Relaxed structures: La2Pt3NiGa4

One point defect at a time was put into La2Pt3NiGa4: Ni-on-Pt antisite (4-fold site); Ga interstitial. The perfect cell has 30 atoms. Its lattice was held, and the atoms relaxed.

La2Pt3NiGa4 (P-4m2), relaxed in r2SCAN:
{"group": "P-4m2", "cell": {"a": 4.331, "c": 10.187}, "sites": [["Ga", "1c", 0.5, 0.5, 0.5], ["Ga", "1d", 0, 0, 0.5], ["Ga", "2g", 0, 0.5, 0.1195], ["La", "2g", 0, 0.5, 0.7523], ["Ni", "1a", 0, 0, 0], ["Pt", "1b", 0.5, 0.5, 0], ["Pt", "2g", 0, 0.5, 0.3665]]}

La2Pt3NiGa4 (P-4m2), relaxed in PBEsol:
{"group": "P-4m2", "cell": {"a": 4.291, "c": 10.154}, "sites": [["Ga", "1c", 0.5, 0.5, 0.5], ["Ga", "1d", 0, 0, 0.5], ["Ga", "2g", 0, 0.5, 0.1205], ["La", "2g", 0, 0.5, 0.7525], ["Ni", "1a", 0, 0, 0], ["Pt", "1b", 0.5, 0.5, 0], ["Pt", "2g", 0, 0.5, 0.3657]]}

La2Pt3NiGa4 (P-4m2), relaxed in r2SCAN+rVV10:
{"group": "P-4m2", "cell": {"a": 4.311, "c": 10.156}, "sites": [["Ga", "1c", 0.5, 0.5, 0.5], ["Ga", "1d", 0, 0, 0.5], ["Ga", "2g", 0, 0.5, 0.1198], ["La", "2g", 0, 0.5, 0.7523], ["Ni", "1a", 0, 0, 0], ["Pt", "1b", 0.5, 0.5, 0], ["Pt", "2g", 0, 0.5, 0.3663]]}

A neutral Ni-on-Pt antisite (4-fold site) in La2Pt3NiGa4 (P-4m2), 30-atom cell, relaxed in r2SCAN:
{"group": "C222", "cell": {"a": 6.125, "b": 18.374, "c": 10.187}, "sites": [["Ga", "2c", 0, 0.5, 0.5], ["Ga", "2d", 0, 0, 0.5], ["Ga", "4h", 0, 0.1634, 0.5], ["Ga", "4h", 0, 0.3364, 0.5], ["Ga", "4k", 0.25, 0.25, 0.124], ["Ga", "8l", 0.2329, 0.4178, 0.8904], ["La", "4k", 0.25, 0.25, 0.7509], ["La", "8l", 0.2463, 0.0822, 0.2419], ["Ni", "2a", 0, 0, 0], ["Ni", "2b", 0, 0.5, 0], ["Ni", "4g", 0, 0.326, 0], ["Pt", "4g", 0, 0.1658, 0], ["Pt", "4k", 0.25, 0.25, 0.3722], ["Pt", "8l", 0.2495, 0.4181, 0.639]]}

A neutral Ni-on-Pt antisite (4-fold site) in La2Pt3NiGa4 (P-4m2), 30-atom cell, relaxed in PBEsol:
{"group": "C222", "cell": {"a": 6.068, "b": 18.204, "c": 10.154}, "sites": [["Ga", "2c", 0, 0.5, 0.5], ["Ga", "2d", 0, 0, 0.5], ["Ga", "4h", 0, 0.161, 0.5], ["Ga", "4h", 0, 0.3387, 0.5], ["Ga", "4k", 0.25, 0.25, 0.1312], ["Ga", "8l", 0.2319, 0.416, 0.8928], ["La", "4k", 0.25, 0.25, 0.7472], ["La", "8l", 0.2455, 0.0816, 0.239], ["Ni", "2a", 0, 0, 0], ["Ni", "2b", 0, 0.5, 0], ["Ni", "4g", 0, 0.3226, 0], ["Pt", "4g", 0, 0.1686, 0], ["Pt", "4k", 0.25, 0.25, 0.3773], ["Pt", "8l", 0.2494, 0.4193, 0.6427]]}

A neutral Ni-on-Pt antisite (4-fold site) in La2Pt3NiGa4 (P-4m2), 30-atom cell, relaxed in r2SCAN+rVV10:
{"group": "C222", "cell": {"a": 6.097, "b": 18.292, "c": 10.156}, "sites": [["Ga", "2c", 0, 0.5, 0.5], ["Ga", "2d", 0, 0, 0.5], ["Ga", "4h", 0, 0.1629, 0.5], ["Ga", "4h", 0, 0.3369, 0.5], ["Ga", "4k", 0.25, 0.25, 0.1256], ["Ga", "8l", 0.2326, 0.4175, 0.8906], ["La", "4k", 0.25, 0.25, 0.75], ["La", "8l", 0.2461, 0.0822, 0.2416], ["Ni", "2a", 0, 0, 0], ["Ni", "2b", 0, 0.5, 0], ["Ni", "4g", 0, 0.3254, 0], ["Pt", "4g", 0, 0.1664, 0], ["Pt", "4k", 0.25, 0.25, 0.3732], ["Pt", "8l", 0.2495, 0.4184, 0.6398]]}

A neutral Ga interstitial in La2Pt3NiGa4 (P-4m2), 30-atom cell, relaxed in r2SCAN:
31
Lattice="4.3308 4.3308 0 -4.3308 8.6616 0 0 0 10.1867" pbc="T T T"
Ni -0.098 0.388 0.034
Ni 0.057 8.923 0.031
Ni -0.007 2.87 0.728
Ga -2.233 8.55 1.144
Ga 2.124 4.187 1.297
Ga 2.223 8.486 1.255
La 0.025 10.752 2.414
La -0.018 6.494 2.517
La -0.008 2.026 2.935
Pt -2.126 8.62 3.649
Pt 2.187 4.294 3.823
Pt 2.113 8.686 3.763
Ga -0.023 4.463 5.088
Ga -2.225 6.541 5.061
Ga 2.048 6.532 5.104
Ga -0.042 8.767 5.081
Ga -2 10.77 5.096
Ga 0.076 12.835 5.118
Pt 0.024 2.171 6.205
Pt -0.081 6.627 6.397
Pt 0.042 10.828 6.608
La 2.196 4.392 7.555
La -2.147 4.464 7.555
La -2.203 8.806 7.696
Ga -0.044 2.302 8.658
Ga 0.019 6.995 8.823
Ga 0.05 11.131 9.094
Ga 0.009 4.82 9.861
Pt 2.089 6.316 10.101
Pt -2.116 10.656 10.13
Pt -2.077 6.351 10.167

A neutral Ga interstitial in La2Pt3NiGa4 (P-4m2), 30-atom cell, relaxed in PBEsol:
31
Lattice="4.2907 4.2907 0 -4.2907 8.5813 0 0 0 10.1536" pbc="T T T"
Ni -0.101 0.373 0.032
Ni 0.047 8.871 0.047
Ni -0.014 2.826 0.764
Ga -2.219 8.487 1.14
Ga 2.194 8.4 1.242
Ga 2.105 4.149 1.316
La 0.024 10.653 2.408
La -0.022 6.423 2.484
La -0.007 2.001 2.954
Pt -2.101 8.538 3.624
Pt 2.091 8.605 3.724
Pt 2.162 4.258 3.82
Ga -2.194 6.473 5.038
Ga -0.038 4.424 5.074
Ga 2.017 6.481 5.091
Ga -4.207 8.417 5.103
Ga -0.035 8.665 5.061
Ga -1.976 10.664 5.082
Pt 0.023 2.146 6.185
Pt -0.09 6.559 6.41
Pt 0.056 10.711 6.592
La -2.13 4.418 7.532
La 2.182 4.353 7.511
La -2.181 8.738 7.669
Ga -0.036 2.288 8.631
Ga 0.014 6.961 8.815
Ga 0.058 11.05 9.051
Ga 0.019 4.748 9.792
Pt 2.074 6.249 10.056
Pt -2.055 6.293 10.136
Pt -2.1 10.583 10.076

A neutral Ga interstitial in La2Pt3NiGa4 (P-4m2), 30-atom cell, relaxed in r2SCAN+rVV10:
31
Lattice="4.3114 4.3114 0 -4.3114 8.6227 0 0 0 10.1563" pbc="T T T"
Ni -0.101 0.382 0.035
Ni 0.056 8.876 0.033
Ni -0.009 2.855 0.738
Ga -2.226 8.517 1.142
Ga 2.114 4.174 1.296
Ga 2.213 8.451 1.253
La 0.022 10.708 2.406
La -0.018 6.464 2.507
La -0.006 2.014 2.931
Pt -2.117 8.583 3.635
Pt 2.104 8.646 3.748
Pt 2.177 4.273 3.81
Ga -2.218 6.511 5.044
Ga -0.024 4.441 5.072
Ga 2.039 6.501 5.089
Ga -0.04 8.729 5.064
Ga -1.988 10.721 5.083
Ga 0.076 12.774 5.104
Pt 0.025 2.159 6.189
Pt -0.084 6.597 6.376
Pt 0.045 10.776 6.595
La -2.135 4.44 7.532
La 2.187 4.371 7.531
La -2.194 8.768 7.671
Ga -0.041 2.295 8.635
Ga 0.016 6.963 8.79
Ga 0.054 11.081 9.067
Ga 0.011 4.793 9.826
Pt -2.064 6.327 10.137
Pt 2.077 6.295 10.067
Pt -2.106 10.616 10.095
